Relaxed structures from a DFT study of Cu on Y's site in Y2O3 (Ia-3)

They can include metastable forms and reference structures, such as a clean host or a free molecule. Learned potentials proposed many of the starting structures, and made any amorphous part.

A periodic cell (CuO48Y31, charge -2), relaxed in r2SCAN:
80
Lattice="0 0 -10.6087 0 10.6087 0 10.6087 0 0" pbc="T T T"
Y 2.645 3.004 -10.595
Y 7.954 7.614 -10.596
Cu 1.131 0.17 -10.395
O 3.829 1.39 -9.564
O 6.784 3.906 -9.587
O 1.488 6.673 -9.564
O 8.895 9.085 -9.368
O 1.057 3.825 -9.218
O 6.327 6.762 -9.234
O 4.272 9.109 -9.221
O 6.643 1.016 -9.126
O 9.383 1.681 -9.111
O 3.927 4.267 -9.11
O 9.227 6.278 -9.126
O 1.386 9.508 -9.047
Y 5.315 2.637 -8.32
Y 10.543 7.994 -8.339
Y 2.998 0.006 -7.964
Y 8.322 0.027 -8.006
Y 2.294 5.312 -7.957
Y 7.612 5.27 -7.975
Y 10.595 2.638 -7.624
Y 5.332 7.963 -7.618
O 1.389 1.04 -6.79
O 9.223 4.264 -6.777
O 3.935 6.347 -6.805
O 6.685 9.578 -6.789
O 4.263 1.493 -6.685
O 6.351 3.792 -6.68
O 1.03 6.803 -6.698
O 9.597 9.123 -6.644
O 6.807 6.67 -6.355
O 3.814 9.219 -6.355
O 9.136 1.386 -6.28
O 1.507 3.941 -6.329
Y 10.602 0.005 -5.293
Y 2.642 2.295 -5.304
Y 7.973 2.99 -5.28
Y 5.309 5.295 -5.311
Y 10.602 5.312 -5.313
Y 2.639 7.604 -5.322
Y 7.971 8.309 -5.318
Y 5.303 10.598 -5.312
O 6.767 1.375 -4.281
O 3.809 3.922 -4.267
O 9.102 6.674 -4.271
O 1.492 9.221 -4.304
O 6.334 9.088 -3.952
O 1.053 1.489 -3.927
O 9.583 3.828 -3.922
O 4.259 6.789 -3.94
O 3.915 1.023 -3.822
O 6.679 4.256 -3.805
O 1.379 6.336 -3.825
O 9.225 9.547 -3.806
Y 5.289 2.63 -3.002
Y 0.009 7.962 -2.979
Y 7.612 0.008 -2.652
Y 2.993 5.304 -2.652
Y 8.312 5.302 -2.646
Y 2.294 10.558 -2.644
Y 10.593 2.62 -2.299
Y 5.312 7.949 -2.317
O 9.08 1.238 -1.707
O 1.393 4.277 -1.481
O 6.669 6.322 -1.513
O 1.21 8.955 -1.472
O 3.964 9.555 -1.512
O 6.262 1.459 -1.391
O 4.254 3.806 -1.387
O 9.559 6.8 -1.382
O 1.556 1.416 -1.107
O 6.798 9.209 -1.064
O 9.119 3.968 -1.026
O 3.824 6.663 -1.046
Y 7.996 2.27 -0.038
Y 0 5.301 -0.003
Y 5.312 5.28 -0.011
Y 2.651 8.268 -0.007
Y 5.309 10.591 -0.006

A periodic cell (CuO48Y31, atomic moments summing to 1.9 μB), relaxed in r2SCAN:
80
Lattice="0 0 -10.6087 0 10.6087 0 10.6087 0 0" pbc="T T T"
Y 8.005 2.249 -10.591
Y 2.632 2.981 -10.584
O 9.203 9.283 -9.681
O 3.836 1.388 -9.569
O 6.815 3.916 -9.573
O 1.493 6.711 -9.579
O 9.67 1.41 -9.28
O 1.042 3.837 -9.224
O 6.352 6.815 -9.244
O 4.224 9.123 -9.237
O 1.324 9.679 -9.211
O 6.709 1.031 -9.117
O 3.924 4.261 -9.112
O 9.232 6.383 -9.125
Y 0.018 8.004 -8.365
Y 5.321 2.656 -8.306
Y 2.979 0.027 -7.979
Y 2.302 5.322 -7.956
Y 7.617 5.313 -7.968
Y 8.361 10.591 -8.007
Y 0.025 2.635 -7.633
Y 5.292 7.966 -7.62
O 1.387 1.042 -6.775
O 9.24 4.254 -6.816
O 3.921 6.354 -6.795
O 6.691 9.57 -6.821
O 4.259 1.499 -6.686
O 6.355 3.815 -6.688
O 1.039 6.819 -6.694
O 9.576 9.114 -6.715
O 9.124 1.376 -6.382
O 6.791 6.685 -6.359
O 3.792 9.242 -6.357
O 1.497 3.925 -6.348
Y 5.303 -0.001 -5.307
Y 10.607 0.001 -5.308
Y 2.655 2.304 -5.286
Y 7.963 2.989 -5.315
Y 5.303 5.304 -5.307
Y 10.607 5.304 -5.307
Y 2.644 7.62 -5.297
Y 7.951 8.305 -5.328
O 6.813 1.366 -4.257
O 3.815 3.924 -4.255
O 9.11 6.685 -4.264
O 1.482 9.232 -4.229
O 1.03 1.494 -3.899
O 9.569 3.791 -3.919
O 4.252 6.792 -3.926
O 6.347 9.109 -3.929
O 3.916 1.038 -3.792
O 6.685 4.254 -3.818
O 1.366 6.354 -3.797
O 9.219 9.566 -3.84
Y 5.314 2.643 -2.993
Y 10.58 7.973 -2.981
Y 8.304 5.287 -2.658
Y 2.248 0.018 -2.609
Y 2.99 5.295 -2.644
Y 7.626 10.581 -2.635
Y 5.286 7.952 -2.309
Y 10.589 2.604 -2.249
O 1.374 4.225 -1.488
O 6.682 6.347 -1.5
O 3.896 9.575 -1.496
O 9.283 0.928 -1.406
O 6.382 1.485 -1.377
O 4.254 3.793 -1.37
O 9.565 6.771 -1.389
O 0.93 9.203 -1.33
O 9.113 3.897 -1.035
O 3.792 6.693 -1.04
O 6.77 9.22 -1.044
O 1.404 1.324 -0.934
Y 5.304 0.001 -0.003
Y 5.303 5.303 -0.003
Y 10.608 5.304 -0.003
Y 7.974 7.627 -0.029
Y 2.603 8.359 -0.022
Cu 0 10.602 -0.01

A periodic cell (CuO48Y31, charge +2), relaxed in r2SCAN:
80
Lattice="0 0 -10.6087 0 10.6087 0 10.6087 0 0" pbc="T T T"
Y 7.978 2.263 -10.58
Y 2.651 2.991 -10.555
O 9.3 9.339 -9.766
O 3.84 1.388 -9.577
O 6.821 3.919 -9.571
O 1.492 6.732 -9.577
O 9.758 1.309 -9.34
O 6.351 6.826 -9.253
O 1.268 9.764 -9.302
O 1.034 3.841 -9.223
O 4.176 9.123 -9.237
O 6.73 1.033 -9.117
O 3.916 4.255 -9.118
O 9.235 6.433 -9.126
Y 5.332 2.661 -8.302
Y 0.029 7.981 -8.348
Y 2.99 0.057 -7.96
Y 7.619 5.327 -7.963
Y 8.343 10.575 -7.984
Y 2.308 5.333 -7.949
Y 0.055 2.651 -7.622
Y 5.283 7.96 -7.622
O 1.388 1.034 -6.769
O 9.249 4.254 -6.831
O 3.916 6.359 -6.791
O 6.689 9.568 -6.826
O 4.254 1.492 -6.694
O 6.357 3.82 -6.693
O 1.041 6.825 -6.693
O 9.573 9.115 -6.733
O 9.122 1.372 -6.437
O 1.49 3.917 -6.357
O 6.787 6.688 -6.36
O 3.78 9.249 -6.356
Y 5.303 -0.001 -5.306
Y 10.606 0 -5.306
Y 2.662 2.311 -5.279
Y 7.96 2.987 -5.329
Y 5.301 5.303 -5.309
Y 10.607 5.305 -5.307
Y 2.648 7.62 -5.282
Y 7.945 8.298 -5.338
O 6.826 1.358 -4.259
O 3.818 3.919 -4.253
O 9.114 6.691 -4.256
O 1.484 9.237 -4.178
O 1.035 1.494 -3.88
O 9.567 3.784 -3.922
O 4.251 6.788 -3.921
O 6.353 9.114 -3.919
O 3.917 1.042 -3.787
O 6.69 4.252 -3.826
O 1.357 6.353 -3.782
O 9.218 9.573 -3.843
Y 5.328 2.65 -2.994
Y 10.552 7.957 -2.992
Y 2.989 5.283 -2.65
Y 8.299 5.272 -2.664
Y 7.616 10.554 -2.655
Y 2.262 0.032 -2.63
Y 10.575 2.626 -2.266
Y 5.272 7.947 -2.311
O 1.372 4.174 -1.489
O 6.692 6.355 -1.496
O 3.876 9.576 -1.495
O 6.43 1.485 -1.375
O 4.253 3.778 -1.363
O 9.57 6.768 -1.391
O 9.338 0.845 -1.311
O 0.85 9.297 -1.274
O 9.115 3.876 -1.035
O 3.783 6.69 -1.042
O 6.767 9.22 -1.039
O 1.307 1.27 -0.847
Y 7.954 7.619 -0.056
Y -0.001 5.304 -0.003
Y 5.302 5.303 -0.005
Y 2.628 8.346 -0.033
Y 5.304 10.607 -0.001
Cu 10.607 10.607 -0.003

A periodic cell (CuO48Y31, charge -4), relaxed in r2SCAN:
80
Lattice="0 0 -10.6087 0 10.6087 0 10.6087 0 0" pbc="T T T"
Y 5.267 5.287 -10.606
Y 7.945 7.618 -10.593
Y 2.603 8.324 -10.573
Y 2.548 2.906 -10.501
Cu 0.811 0.819 -9.796
O 3.974 1.427 -9.624
O 6.768 3.925 -9.595
O 1.478 6.656 -9.606
O 8.914 9.102 -9.382
O 0.986 3.974 -9.183
O 6.318 6.778 -9.226
O 4.321 9.149 -9.239
O 6.657 1.003 -9.131
O 9.257 1.76 -9.083
O 3.915 4.269 -9.08
O 9.191 6.29 -9.141
O 1.529 9.251 -8.843
Y 5.331 2.636 -8.33
Y 10.545 7.971 -8.305
Y 2.904 0.108 -8.063
Y 8.324 0.034 -8.006
Y 2.278 5.331 -7.972
Y 7.613 5.269 -7.974
Y 0.108 2.548 -7.703
Y 5.301 7.998 -7.621
O 9.216 4.284 -6.772
O 3.933 6.355 -6.803
O 6.691 9.583 -6.795
O 4.268 1.528 -6.693
O 6.355 3.805 -6.675
O 1.013 6.769 -6.683
O 1.427 0.986 -6.635
O 9.562 9.099 -6.631
O 6.793 6.676 -6.354
O 9.148 1.37 -6.29
O 1.527 3.916 -6.34
O 3.837 9.217 -6.324
Y 5.287 0.003 -5.341
Y 2.637 2.279 -5.278
Y 7.997 2.988 -5.307
Y 0.002 5.268 -5.321
Y 5.297 5.297 -5.311
Y 2.634 7.615 -5.341
Y 7.956 8.3 -5.31
Y 10.598 10.595 -5.281
O 6.777 1.383 -4.291
O 3.805 3.934 -4.254
O 9.098 6.653 -4.287
O 1.467 9.193 -4.318
O 1.003 1.479 -3.953
O 6.322 9.097 -3.956
O 9.582 3.814 -3.917
O 4.254 6.794 -3.933
O 3.925 1.014 -3.84
O 6.676 4.255 -3.816
O 1.383 6.318 -3.831
O 9.208 9.523 -3.791
Y 5.268 2.635 -2.995
Y 0.017 7.946 -2.99
Y 7.618 0.017 -2.663
Y 8.3 5.299 -2.652
Y 2.988 5.303 -2.611
Y 2.303 10.546 -2.636
Y 0.034 2.604 -2.285
Y 5.298 7.956 -2.309
O 9.104 1.226 -1.694
O 1.37 4.319 -1.461
O 6.652 6.321 -1.512
O 1.227 8.915 -1.506
O 3.978 9.563 -1.51
O 1.76 1.528 -1.353
O 6.29 1.469 -1.417
O 4.284 3.837 -1.392
O 9.522 6.818 -1.401
O 6.817 9.208 -1.088
O 9.1 3.977 -1.046
O 3.814 6.692 -1.025
Y 7.972 2.303 -0.064
Y 10.595 5.329 -0.01
Y 5.329 10.599 -0.014

A periodic cell (CuO48Y31, charge -3, atomic moments summing to 0.6 μB), relaxed in r2SCAN:
80
Lattice="0 0 -10.6087 0 10.6087 0 10.6087 0 0" pbc="T T T"
Y 5.314 0.005 -10.597
Y 0.019 5.306 -10.595
Y 7.965 7.621 -10.601
Cu 1.116 0.204 -10.356
O 3.817 1.408 -9.56
O 6.771 3.915 -9.584
O 1.51 6.66 -9.551
O 8.909 9.085 -9.365
O 1.066 3.813 -9.207
O 3.919 4.326 -9.234
O 6.342 6.776 -9.25
O 4.28 9.118 -9.226
O 6.632 1.035 -9.103
O 9.396 1.669 -9.121
O 9.237 6.282 -9.126
O 1.39 9.505 -9.047
Y 5.228 2.715 -8.26
Y 10.566 7.978 -8.333
Y 8.319 0.033 -8.007
Y 7.619 5.268 -7.978
Y 3.016 10.604 -7.96
Y 2.358 5.22 -7.882
Y 10.592 2.638 -7.618
Y 5.345 7.968 -7.625
O 1.41 1.046 -6.802
O 9.22 4.272 -6.781
O 3.927 6.433 -6.835
O 6.705 9.565 -6.783
O 4.325 1.374 -6.694
O 6.437 3.767 -6.692
O 1.033 6.785 -6.692
O 9.607 9.116 -6.641
O 6.796 6.653 -6.371
O 9.144 1.382 -6.286
O 1.39 3.925 -6.277
O 3.822 9.213 -6.346
Y 2.723 2.357 -5.393
Y 5.214 5.202 -5.407
Y 0.015 0.019 -5.297
Y 7.978 2.984 -5.275
Y 10.582 5.319 -5.308
Y 2.64 7.608 -5.329
Y 7.97 8.295 -5.322
Y 5.316 10.574 -5.298
O 6.783 1.361 -4.271
O 9.086 6.679 -4.256
O 1.495 9.23 -4.313
O 3.784 3.913 -4.18
O 4.248 6.779 -3.958
O 1.069 1.506 -3.94
O 9.57 3.833 -3.909
O 6.357 9.072 -3.942
O 3.924 1.022 -3.834
O 6.663 4.242 -3.822
O 1.368 6.343 -3.822
O 9.234 9.557 -3.81
Y 5.29 2.628 -2.999
Y 0.01 7.964 -2.983
Y 8.298 5.297 -2.651
Y 2.298 10.571 -2.655
Y 7.623 0.007 -2.645
Y 2.99 5.32 -2.648
Y 10.6 2.62 -2.306
Y 5.309 7.95 -2.33
O 9.084 1.242 -1.698
O 1.39 4.28 -1.479
O 6.68 6.344 -1.534
O 1.237 8.928 -1.498
O 3.975 9.574 -1.513
O 6.273 1.466 -1.383
O 4.265 3.81 -1.396
O 9.568 6.798 -1.38
O 1.548 1.41 -1.105
O 3.837 6.683 -1.057
O 6.799 9.218 -1.055
O 9.118 3.974 -1.018
Y 7.987 2.277 -0.019
Y 2.65 3.015 0
Y 5.328 5.292 -0.038
Y 2.651 8.265 -0.002

A periodic cell (CuO48Y31, charge -1, atomic moments summing to 1 μB), relaxed in r2SCAN:
80
Lattice="0 0 -10.6087 0 10.6087 0 10.6087 0 0" pbc="T T T"
Y 8.036 2.227 -10.601
Y 7.954 7.611 -10.607
O 3.834 1.39 -9.563
O 6.824 3.904 -9.577
O 1.48 6.713 -9.58
O 9.007 9.138 -9.493
O 9.681 1.37 -9.289
O 1.046 3.83 -9.23
O 6.334 6.788 -9.23
O 4.23 9.124 -9.235
O 1.311 9.642 -9.17
O 6.707 1.032 -9.12
O 3.941 4.28 -9.096
O 9.23 6.317 -9.124
Y 10.584 8.002 -8.35
Y 5.32 2.65 -8.313
Y 2.959 0.012 -7.991
Y 2.298 5.325 -7.963
Y 7.615 5.302 -7.966
Y 8.339 10.569 -7.995
Y 0.021 2.614 -7.65
Y 5.295 7.965 -7.622
O 1.389 1.042 -6.785
O 9.239 4.244 -6.815
O 3.92 6.356 -6.793
O 6.679 9.563 -6.8
O 4.261 1.496 -6.69
O 6.354 3.806 -6.684
O 1.032 6.809 -6.692
O 9.579 9.109 -6.669
O 9.13 1.381 -6.369
O 1.496 3.926 -6.358
O 6.792 6.681 -6.35
O 3.792 9.239 -6.356
Y 5.303 0 -5.307
Y 10.607 0 -5.307
Y 2.651 2.309 -5.302
Y 7.975 2.987 -5.308
Y 5.303 5.304 -5.307
Y 10.607 5.304 -5.307
Y 2.631 7.622 -5.304
Y 7.955 8.3 -5.313
O 6.813 1.37 -4.258
O 3.815 3.928 -4.263
O 9.11 6.683 -4.255
O 1.476 9.227 -4.243
O 1.028 1.501 -3.945
O 9.575 3.8 -3.921
O 4.252 6.802 -3.929
O 6.346 9.112 -3.923
O 3.927 1.047 -3.813
O 6.686 4.254 -3.821
O 1.367 6.364 -3.799
O 9.217 9.565 -3.829
Y 5.312 2.644 -2.992
Y 10.585 7.993 -2.965
Y 8.309 5.282 -2.65
Y 2.269 0.04 -2.619
Y 2.991 5.307 -2.648
Y 7.646 10.597 -2.625
Y 0.022 2.605 -2.262
Y 5.287 7.959 -2.301
O 1.377 4.291 -1.489
O 6.666 6.329 -1.518
O 3.899 9.576 -1.494
O 9.296 0.961 -1.446
O 6.377 1.484 -1.379
O 4.272 3.819 -1.384
O 9.56 6.779 -1.383
O 0.92 9.24 -1.323
O 1.601 1.471 -1.122
O 6.772 9.219 -1.051
O 9.127 3.895 -1.033
O 3.783 6.704 -1.035
Y 5.303 0 -0.003
Y 2.652 2.998 -0.005
Y 5.303 5.304 -0.003
Y 10.608 5.304 -0.003
Y 2.572 8.38 -0.012
Cu 10.606 10.598 -0.009

A periodic cell (CuO48Y31, charge +1, atomic moments summing to 0.9 μB), relaxed in r2SCAN:
80
Lattice="0 0 -10.6087 0 10.6087 0 10.6087 0 0" pbc="T T T"
Y 2.633 2.982 -10.565
O 9.317 9.344 -9.782
O 3.831 1.384 -9.577
O 6.814 3.92 -9.581
O 1.496 6.701 -9.583
O 9.753 1.316 -9.378
O 6.355 6.824 -9.256
O 1.031 3.839 -9.228
O 4.23 9.122 -9.24
O 6.735 1.038 -9.133
O 3.912 4.251 -9.124
O 9.228 6.425 -9.139
O 1.375 9.626 -9.147
Y 5.327 2.658 -8.313
Y 0.042 7.984 -8.344
Y 2.997 0.031 -7.957
Y 2.308 5.324 -7.954
Y 7.618 5.325 -7.979
Y 8.361 10.58 -8.016
Y 0.048 2.639 -7.638
Y 5.293 7.961 -7.624
O 1.387 1.042 -6.772
O 9.247 4.253 -6.842
O 3.917 6.358 -6.794
O 6.694 9.575 -6.839
O 4.265 1.507 -6.685
O 6.354 3.824 -6.703
O 1.043 6.816 -6.69
O 9.569 9.118 -6.737
O 9.118 1.374 -6.445
O 1.483 3.915 -6.362
O 6.79 6.686 -6.365
O 3.792 9.24 -6.349
Y 5.298 0.001 -5.312
Y 10.603 0.003 -5.313
Y 2.656 2.306 -5.288
Y 7.955 2.993 -5.339
Y 5.299 5.306 -5.312
Y 10.602 5.308 -5.314
Y 2.644 7.621 -5.285
Y 7.942 8.306 -5.339
O 6.804 1.373 -4.278
O 3.807 3.926 -4.26
O 9.115 6.699 -4.263
O 1.479 9.24 -4.183
O 1.029 1.495 -3.888
O 9.558 3.799 -3.936
O 4.245 6.788 -3.924
O 6.334 9.104 -3.942
O 9.211 9.57 -3.853
O 3.903 1.04 -3.785
O 6.682 4.256 -3.831
O 1.352 6.357 -3.786
Y 5.306 2.653 -3.001
Y 10.553 7.972 -2.989
Y 8.292 5.288 -2.671
Y 7.6 10.585 -2.667
Y 2.239 0.031 -2.611
Y 2.983 5.29 -2.645
Y 10.555 2.631 -2.28
Y 5.271 7.955 -2.313
O 9.22 0.99 -1.484
O 1.372 4.188 -1.488
O 6.687 6.362 -1.502
O 3.864 9.576 -1.492
O 6.366 1.492 -1.384
O 4.242 3.788 -1.369
O 9.566 6.776 -1.399
O 0.843 9.298 -1.247
O 9.102 3.914 -1.04
O 3.786 6.693 -1.042
O 6.768 9.229 -1.047
O 1.284 1.269 -0.846
Y 7.965 7.63 -0.059
Y 5.3 0.002 -0.008
Cu 10.605 0.002 -0.009
Y 7.976 2.259 -0.019
Y 5.3 5.306 -0.009
Y 10.605 5.308 -0.01
Y 2.622 8.354 0

A periodic cell (CuO48Y31, charge -2), relaxed in r2SCAN:
80
Lattice="0 0 -10.6087 0 10.6087 0 10.6087 0 0" pbc="T T T"
Y 2.624 2.992 -10.601
Y 5.281 5.315 -10.588
Y 7.931 7.608 -10.596
Y 2.659 8.339 -10.55
Y 0.036 10.607 -10.578
Y 5.268 10.559 -10.55
O 3.808 1.381 -9.617
O 6.783 3.914 -9.575
O 1.499 6.661 -9.58
O 9.079 9.236 -9.571
O 4.435 8.896 -9.391
O 9.543 1.509 -9.238
O 1.001 3.841 -9.246
O 6.379 6.745 -9.213
O 1.31 9.497 -9.195
O 6.678 1.034 -9.11
O 3.903 4.255 -9.115
O 9.24 6.346 -9.127
Cu 2.569 0.926 -8.259
Y 5.277 2.618 -8.291
Y 0.023 7.98 -8.315
Y 8.305 0.002 -7.962
Y 2.29 5.302 -7.96
Y 7.606 5.306 -7.961
Y 0.011 2.644 -7.628
Y 5.257 8.003 -7.594
O 1.364 1.045 -6.821
O 9.242 4.263 -6.799
O 3.912 6.298 -6.808
O 6.714 9.58 -6.81
O 6.379 3.837 -6.702
O 1.03 6.787 -6.687
O 9.565 9.112 -6.691
O 4.423 1.672 -6.532
O 9.117 1.379 -6.349
O 1.493 3.925 -6.346
O 6.794 6.683 -6.337
O 3.985 9.076 -6.124
Y 5.275 0.002 -5.352
Y 2.682 2.282 -5.343
Y 7.947 2.991 -5.314
Y 0.001 5.301 -5.309
Y 5.295 5.292 -5.318
Y 2.671 7.606 -5.31
Y 7.941 8.311 -5.307
Y 0.031 10.591 -5.345
O 3.796 3.916 -4.255
O 9.107 6.681 -4.27
O 1.481 9.216 -4.272
O 6.82 1.386 -4.234
O 1.026 1.484 -3.946
O 9.552 3.813 -3.93
O 4.264 6.757 -3.911
O 6.368 9.107 -3.91
O 3.913 1.037 -3.792
O 6.674 4.257 -3.814
O 1.362 6.332 -3.794
O 9.237 9.575 -3.829
Y 5.292 2.629 -2.998
Y 10.604 7.967 -3.005
Y 8.285 5.309 -2.658
Y 2.292 10.602 -2.663
Y 2.996 5.295 -2.647
Y 7.6 10.6 -2.648
Y 10.591 2.637 -2.319
Y 5.282 7.96 -2.307
O 9.219 1.047 -1.5
O 1.358 4.253 -1.504
O 6.664 6.338 -1.492
O 3.909 9.576 -1.513
O 6.331 1.478 -1.373
O 4.252 3.8 -1.372
O 9.542 6.807 -1.389
O 1.023 9.131 -1.412
O 1.479 1.389 -1.073
O 9.095 3.929 -1.053
O 3.79 6.67 -1.051
O 6.79 9.216 -1.049
Y 7.929 2.296 -0.009
Y 10.6 5.32 -0.015

A periodic cell (CuO48Y31), relaxed in r2SCAN:
80
Lattice="0 0 -10.6087 0 10.6087 0 10.6087 0 0" pbc="T T T"
Y 7.937 2.316 -10.604
Y 5.29 5.321 -10.605
Y 2.599 8.301 -10.608
Y 5.257 0.055 -10.546
O 3.968 1.556 -9.768
O 6.8 3.96 -9.576
O 1.455 6.697 -9.551
O 9.146 9.236 -9.564
O 9.556 1.502 -9.232
O 1.027 3.816 -9.236
O 6.297 6.877 -9.227
O 6.706 1.033 -9.093
O 3.91 4.325 -9.113
O 9.211 6.365 -9.116
O 1.363 9.652 -9.085
O 3.966 9.174 -9.011
Y 5.27 2.637 -8.308
Y 10.575 7.935 -8.277
Y 2.294 5.295 -7.96
Y 7.605 5.31 -7.952
Y 8.314 10.601 -7.95
Cu 2.688 10.021 -7.82
Y 0.034 2.611 -7.64
Y 5.282 7.967 -7.57
O 1.573 0.65 -6.847
O 9.267 4.224 -6.849
O 3.902 6.373 -6.779
O 6.677 9.559 -6.798
O 6.405 3.867 -6.693
O 1.028 6.769 -6.674
O 9.539 9.076 -6.669
O 4.469 1.71 -6.52
O 9.205 1.354 -6.353
O 1.502 3.827 -6.375
O 3.738 9.323 -6.355
O 6.765 6.696 -6.342
Y 5.316 0.067 -5.349
Y 2.732 2.246 -5.337
Y 7.959 2.979 -5.33
Y 0 5.263 -5.308
Y 5.292 5.275 -5.314
Y 2.626 7.6 -5.284
Y 7.933 8.29 -5.285
Y 0.034 10.533 -5.294
O 3.794 3.91 -4.254
O 9.115 6.655 -4.271
O 6.829 1.379 -4.247
O 1.499 9.191 -4.2
O 1.044 1.462 -3.968
O 9.549 3.799 -3.947
O 4.249 6.804 -3.927
O 6.33 9.124 -3.92
O 3.938 1.015 -3.772
O 6.676 4.25 -3.822
O 1.368 6.33 -3.83
O 9.23 9.534 -3.798
Y 5.304 2.647 -2.986
Y 10.595 7.931 -2.984
Y 2.995 5.304 -2.655
Y 8.28 5.294 -2.658
Y 2.312 0.001 -2.635
Y 7.598 10.599 -2.639
Y 10.607 2.65 -2.337
Y 5.289 7.976 -2.294
O 9.224 1.049 -1.493
O 1.353 4.281 -1.518
O 6.672 6.362 -1.496
O 6.341 1.478 -1.363
O 4.27 3.857 -1.398
O 9.547 6.788 -1.377
O 3.905 9.555 -1.415
O 1.013 9.112 -1.343
O 1.477 1.396 -1.072
O 9.107 3.919 -1.06
O 3.785 6.706 -1.03
O 6.779 9.232 -1.024
Y 10.599 0.051 -0.012
Y 2.667 3.016 -0.014
Y 10.586 5.291 -0.005
Y 7.946 7.628 -0.006

A periodic cell (CuO48Y31, atomic moments summing to 1.9 μB), relaxed in r2SCAN:
80
Lattice="0 0 -10.6087 0 10.6087 0 10.6087 0 0" pbc="T T T"
Y 0.04 0.039 -10.597
Y 5.294 0.01 -10.589
Y 7.955 7.625 -10.6
Y 2.667 8.354 -10.574
O 6.785 3.929 -9.574
O 1.495 6.716 -9.57
O 9.169 9.244 -9.578
O 3.705 1.336 -9.532
O 9.558 1.51 -9.245
O 1.025 3.829 -9.249
O 6.315 6.826 -9.237
O 6.681 1.049 -9.126
O 3.911 4.239 -9.129
O 9.227 6.368 -9.103
O 4.224 9.233 -9.146
O 1.481 9.673 -9.06
Y 5.278 2.625 -8.313
Y 0.04 7.983 -8.301
Cu 2.954 0.098 -8.066
Y 2.299 5.302 -7.965
Y 7.598 5.308 -7.963
Y 8.313 10.607 -7.969
Y 0.023 2.635 -7.637
Y 5.264 7.988 -7.584
O 1.472 0.976 -6.922
O 4.21 1.364 -6.802
O 9.22 4.245 -6.82
O 3.915 6.317 -6.807
O 6.706 9.559 -6.813
O 6.317 3.765 -6.691
O 1.03 6.781 -6.691
O 9.571 9.104 -6.7
O 9.164 1.363 -6.36
O 1.492 3.898 -6.367
O 6.785 6.673 -6.349
O 3.85 9.154 -6.254
Y 2.668 2.254 -5.373
Y 0.049 10.565 -5.355
Y 7.961 2.975 -5.32
Y 5.295 5.29 -5.312
Y 10.603 5.29 -5.317
Y 2.651 7.592 -5.308
Y 7.961 8.296 -5.313
Y 5.281 10.564 -5.35
O 6.796 1.367 -4.278
O 3.801 3.897 -4.289
O 9.12 6.68 -4.267
O 1.493 9.207 -4.247
O 1.051 1.484 -3.989
O 3.926 1.03 -3.853
O 9.557 3.804 -3.942
O 4.263 6.772 -3.917
O 6.358 9.103 -3.927
O 6.682 4.25 -3.823
O 1.365 6.324 -3.806
O 9.248 9.573 -3.837
Y 5.298 2.638 -3.021
Y 0.002 7.955 -2.992
Y 2.999 5.296 -2.658
Y 8.293 5.305 -2.663
Y 2.314 10.603 -2.675
Y 7.612 10.605 -2.666
Y 10.606 2.649 -2.34
Y 5.299 7.956 -2.308
O 9.238 1.044 -1.499
O 1.366 4.264 -1.499
O 6.68 6.35 -1.493
O 3.928 9.579 -1.479
O 6.332 1.492 -1.382
O 4.252 3.798 -1.384
O 9.551 6.808 -1.379
O 1.05 9.121 -1.35
O 1.5 1.392 -1.092
O 9.118 3.93 -1.056
O 3.803 6.699 -1.028
O 6.785 9.24 -1.025
Y 7.952 2.314 -0.016
Y 2.621 3.004 -0.011
Y 5.293 5.309 -0.001
Y 10.599 5.325 -0.01

A periodic cell (CuO48Y31, charge +2), relaxed in r2SCAN:
80
Lattice="0 0 -10.6087 0 10.6087 0 10.6087 0 0" pbc="T T T"
Y 10.584 0.085 -10.586
Y 2.639 2.98 -10.585
Y 7.969 7.624 -10.607
O 6.785 3.94 -9.561
O 9.148 9.237 -9.573
O 1.492 6.815 -9.518
O 3.803 1.253 -9.402
O 9.498 1.55 -9.261
O 1.039 3.848 -9.246
O 6.314 6.832 -9.243
O 4.162 9.209 -9.16
O 6.679 1.044 -9.116
O 3.918 4.238 -9.116
O 9.228 6.364 -9.092
O 1.071 10.126 -8.539
Y 5.321 2.667 -8.31
Y 10.569 7.963 -8.227
Y 8.308 -0.001 -7.955
Y 2.303 5.306 -7.957
Y 7.612 5.305 -7.955
Cu 3.749 10.607 -7.957
Y 10.57 2.644 -7.683
Y 5.319 7.939 -7.602
O 1.059 0.487 -7.375
O 4.159 1.396 -6.756
O 9.227 4.247 -6.819
O 3.917 6.367 -6.792
O 6.679 9.562 -6.797
O 6.314 3.775 -6.669
O 1.04 6.762 -6.664
O 9.499 9.059 -6.649
O 3.802 9.354 -6.511
O 1.492 3.798 -6.397
O 6.784 6.668 -6.35
O 9.143 1.373 -6.336
Y 2.714 2.322 -5.272
Y 7.97 2.988 -5.303
Y 0.007 5.268 -5.301
Y 5.309 5.309 -5.298
Y 2.64 7.631 -5.324
Y 7.946 8.262 -5.282
Y 10.585 10.528 -5.325
Y 5.345 10.594 -5.282
O 6.804 1.371 -4.264
O 3.8 3.905 -4.272
O 9.15 6.669 -4.254
O 1.51 9.222 -4.232
O 1.067 1.485 -4.046
O 9.571 3.801 -3.928
O 4.258 6.815 -3.941
O 6.344 9.121 -3.925
O 3.946 1.043 -3.82
O 6.681 4.262 -3.807
O 1.404 6.346 -3.831
O 9.253 9.548 -3.808
Y 5.324 2.655 -2.985
Y 0.018 7.94 -2.969
Y 2.324 0 -2.652
Y 7.638 0 -2.652
Y 3.004 5.304 -2.652
Y 8.307 5.305 -2.652
Y 0.018 2.668 -2.331
Y 5.325 7.953 -2.319
O 9.251 1.061 -1.495
O 1.404 4.263 -1.474
O 6.682 6.346 -1.494
O 3.948 9.567 -1.487
O 6.343 1.487 -1.379
O 4.257 3.793 -1.362
O 9.57 6.808 -1.372
O 1.069 9.125 -1.254
O 1.513 1.387 -1.068
O 9.149 3.941 -1.047
O 3.803 6.701 -1.033
O 6.806 9.239 -1.041
Y 5.345 0.013 -0.022
Y 7.947 2.345 -0.02
Y 0.009 5.34 -0.004
Y 5.308 5.299 -0.003
Y 2.721 8.283 -0.036
